Computed properties of Pb5GeSe6 (P-62m)

This crystal was modelled from PbSe (P63/mmc) by replacing 16.7% of the Pb by Ge in an ordered pattern.

How was it computed?
The geometry is from r2SCAN (our DFT code, 500 eV cutoff) under symmetry constraints. Values from the hybrid HSE06 (our DFT code), PBEsol (our DFT code) and the machine-learned potential PET-OMat-S follow a separate relaxation.

Computing times, on virtual CPUs of a shared AMD EPYC server
Method | k-points | One run
r2SCAN (our DFT code) | 5×5×4 | 90 s on 1 CPU
r2SCAN (VASP) | 5×5×4 | not given
PBEsol (our DFT code) | 5×5×4 | 50 s on 1 CPU
HSE12s (our DFT code) | 5×5×4 | 3.2 min on 8 CPUs
HSE06 (our DFT code) | 5×5×4 | 67 s on 8 CPUs
PET-OMat-S | n/a | under 1 s on 1 CPU
One run is the wall time to compute the 12-atom cell from scratch, at fixed geometry with those k-points, plus any analysis of its bands, orbitals and charges, which differs between methods.

A machine-learned potential finds that this structure, once disturbed, distorts and gains at least 20 meV per atom. Spin-orbit coupling is left out of the properties listed below, though the crystal holds Pb.

Where are the atoms?
The crystal is hexagonal, P-62m (No. 189), with a = 7.228 Å, c = 7.536 Å. Its sites are Se 6i (0, 0.6846, 0.257); Ge 1b (0, 0, 1/2); Pb 2d (1/3, 2/3, 1/2), 3f (0, 0.3345, 0). Ge has 6 Se at 2.92 Å; Pb has 6 Se at 3.05 to 3.19 Å.

What does the calculation predict?
Property | r2SCAN | HSE06 | PBEsol | PET-OMat-S
Band gap (eV) | 0.16 | 0.36 | 0.00 | n/a
Formation energy (eV/atom) | −0.470 | −0.412 | −0.383 | −0.406
Volume per atom (Å³) | 28.41 | 28.34 | 27.32 | 28.96
Bulk modulus (GPa) | n/a | n/a | 51 | 45
Harmonic-mean electron mass (m_e) | n/a | 0.139 | n/a | n/a
Harmonic-mean hole mass (m_e) | n/a | 0.16 | n/a | n/a
Shear modulus (GPa) | n/a | n/a | 19 | 16
Debye temperature from elasticity (K) | n/a | n/a | 171 | 158

r2SCAN+rVV10 in our DFT code has no result, as its electronic state failed the program's own checks.

What is known of its stability?
The polar vibrations of monochalcogenides of Ge, Sn or Pb are sensitive to the pseudopotential, the basis and, with a narrow gap or none, the k-mesh. Under one functional, two programs can differ on them by tens of cm⁻¹, and even on whether the cell is stable, so a difference between methods needn't come from the functional. At 0 K, PBEsol finds it unstable, with imaginary vibration at the zone centre (down to 77i cm⁻¹).